Relaxed structures: VPt3S3Se5

The amount of N in VPt3S3Se5 was varied, by putting it in place of one S atom (site 1 of 3) in cells of 36 and 24 atoms. In each cell the atoms and the lattice relaxed.

VPt3S3Se5 (Cm), spin-polarized, relaxed in rVV10:
{"group": "Cm", "cell": {"a": 12.656, "b": 3.66, "c": 12.594, "beta": 119.93}, "sites": [["Pt", "2a", 0.0098, 0.5, 0.5063], ["Pt", "2a", 0.2652, 0.5, 0.2562], ["Pt", "2a", 0.4984, 0.5, 0.9964], ["S", "2a", 0.1464, 0, 0.52], ["S", "2a", 0.3702, 0.5, 0.4793], ["S", "2a", 0.4056, 0, 0.282], ["Se", "2a", 0.0912, 0.5, 0.7426], ["Se", "2a", 0.1154, 0, 0.2312], ["Se", "2a", 0.1505, 0.5, 0.0217], ["Se", "2a", 0.349, 0, 0.9738], ["Se", "2a", 0.3774, 0.5, 0.7627], ["V", "2a", 0.2209, 0, 0.7278]]}

N substituting for S (site 1 of 3) in VPt3S3Se5 (Cm), 11.1% N, spin-polarized, relaxed in rVV10:
36
Lattice="6.32 5.4579 -0.0508 -6.32 5.4579 0.0508 0.3114 5.4579 10.8322" pbc="T T T"
Se -1.732 1.825 0.255
Se -1.717 5.458 0.268
Se -1.732 9.091 0.255
Se 0.059 10.916 2.526
Se 0.022 3.673 2.565
Se 0.022 7.242 2.565
Pt 4.629 7.285 2.748
Pt -1.691 9.089 2.799
Pt -1.777 5.458 2.87
S 2.972 9.088 3.033
S 3.03 5.458 3.065
S -3.348 7.286 3.084
N -1.883 5.458 5.024
S 4.792 7.349 5.158
S -1.528 9.025 5.209
Pt 3.231 5.458 5.535
Pt -3.132 7.167 5.503
Pt 3.188 9.207 5.452
S 1.467 10.916 5.611
S 1.55 7.253 5.659
S -4.77 9.121 5.71
V 2.135 7.175 7.816
V 2.159 10.916 7.773
V -4.185 9.199 7.867
Se -2.483 7.269 8.013
Se 3.837 9.104 7.962
Se -2.404 10.916 8.112
Se 0.326 5.458 8.28
Se 0.414 9.065 8.269
Se 0.414 12.767 8.269
Se 2.103 7.273 10.52
Se 2.099 10.916 10.478
Se 2.103 14.558 10.52
Pt 0.36 9.101 10.811
Pt 0.36 12.73 10.811
Pt -5.975 10.916 10.86

N substituting for S (site 1 of 3) in VPt3S3Se5 (Cm), 11.1% N, spin-polarized, relaxed in r2SCAN+D3(BJ):
36
Lattice="6.2826 5.3642 0.0291 -6.2826 5.3642 -0.0291 0.4452 5.3642 10.6746" pbc="T T T"
Se -1.703 1.787 0.238
Se -1.703 8.941 0.238
Se -1.705 5.364 0.256
Se 0.011 3.609 2.503
Se 0.011 7.119 2.503
Se 0.05 10.728 2.469
Pt -1.656 8.935 2.732
Pt -1.741 5.364 2.799
Pt 4.626 7.157 2.761
S -3.272 7.162 3.028
S 3.064 5.364 3.084
S 3.01 8.93 3.057
N -1.809 5.364 4.92
S 4.813 7.208 5.126
S -1.47 8.884 5.097
Pt -3.031 7.055 5.391
Pt 3.252 9.038 5.42
Pt -2.989 10.728 5.464
S 1.649 7.13 5.589
S -4.634 8.963 5.56
S 1.583 10.728 5.552
V 2.241 7.137 7.731
V -4.042 8.956 7.702
V 2.248 10.728 7.704
Se -2.342 7.122 7.84
Se 3.94 8.971 7.869
Se -2.337 10.728 7.935
Se 0.497 5.364 8.172
Se 0.516 8.933 8.175
Se 0.516 12.524 8.175
Se 2.172 10.728 10.35
Se 2.181 7.16 10.374
Se 2.181 14.297 10.374
Pt -5.805 10.728 10.615
Pt 0.468 8.948 10.656
Pt 0.468 12.509 10.656

N substituting for S (site 1 of 3) in VPt3S3Se5 (Cm), 16.7% N, spin-polarized, relaxed in rVV10:
24
Lattice="-6.3632 1.8076 0.0212 -0.0013 7.2251 0.0117 -0.3676 -1.8235 -10.7861" pbc="T T T"
Pt -6.671 3.595 -10.751
Se -2.079 -0.022 -10.527
Se -2.088 3.606 -10.55
Se -0.355 1.77 -8.2
Se -0.351 5.417 -8.215
Pt -2.095 3.595 -8.014
Pt -2.15 -0.022 -7.936
S -3.74 1.792 -7.728
S -3.744 5.393 -7.718
N -2.25 -0.023 -5.793
S -1.916 3.587 -5.62
Pt -3.493 1.69 -5.3
Pt -3.502 5.484 -5.292
S -5.163 3.593 -5.089
S -5.208 7.21 -5.117
V -4.495 3.74 -2.99
V -4.471 7.14 -2.977
Se -2.817 1.786 -2.806
Se -2.687 5.459 -2.819
Se -6.224 1.828 -2.54
Se -6.294 5.423 -2.486
Se -4.529 3.624 -0.273
Se -4.539 7.224 -0.281
Pt -6.287 1.817 0

N substituting for S (site 1 of 3) in VPt3S3Se5 (Cm), 16.7% N, spin-polarized, relaxed in r2SCAN+D3(BJ):
24
Lattice="-6.2752 1.7806 -0.0427 0.001 7.125 0.0023 -0.4671 -1.7847 -10.6433" pbc="T T T"
Se -2.147 -0.004 -10.384
Se -2.156 3.562 -10.415
Se -0.448 1.761 -8.128
Se -0.447 5.357 -8.134
Pt -2.143 3.56 -7.928
Pt -2.193 -0.003 -7.848
S -3.739 1.782 -7.625
S -3.742 5.338 -7.625
N -2.257 -0.005 -5.735
S -1.939 3.561 -5.577
Pt -3.477 1.697 -5.259
Pt -3.482 5.421 -5.26
S -5.108 3.554 -5.088
S -5.14 7.128 -5.122
V -4.462 3.574 -2.992
V -4.441 7.113 -2.99
Se -2.762 1.753 -2.822
Se -2.747 5.369 -2.83
Se -6.189 1.78 -2.53
Se -6.196 5.344 -2.521
Se -4.518 7.125 -0.351
Se -4.513 3.562 -0.341
Pt -6.229 1.786 -0.052
Pt -6.229 5.339 -0.047
